Tetragonal Ba2HgZnO4 from first principles

The starting structure is that of HgBa2CuO4 (P4/mmm), with Cu replaced by Zn.

PBEsol: plane-wave DFT (VASP), gave the structure
PET-OMat-S: machine-learned potential, relaxed for itself

Computing times, on virtual CPUs of a shared server
Method | k-points | One run
PBEsol (VASP) | 10×10×4 | 2.3 min on 4 CPUs
PET-OMat-S | n/a | under 1 s on 1 CPU
One run is the wall time to compute the 8-atom cell from scratch, at fixed geometry with those k-points, plus any analysis of its bands, orbitals and charges, which differs between methods.

{"space_group": "P4/mmm (No. 123)", "abc_angstrom": [3.988, 3.988, 9.226], "angles": [90, 90, 90], "sites": [["O", "2g", 0, 0, 0.2159], ["O", "2e", 0, 0.5, 0.5], ["Zn", "1b", 0, 0, 0.5], ["Ba", "2h", 0.5, 0.5, 0.3015], ["Hg", "1a", 0, 0, 0]]}

Ba has 8 O at 2.71 to 2.93 Å; Zn has 4 O at 1.99 Å.

Formation energy (eV/atom): PBEsol gives −1.809
Volume per atom (Å³): PBEsol gives 18.34, PET-OMat-S gives 19.59
Bulk modulus (GPa): PET-OMat-S gives 53

It has no band gap in PBEsol.

At 0 K, PET-OMat-S finds it unstable, with imaginary vibration in a supercell of 32 atoms (down to 68i cm⁻¹).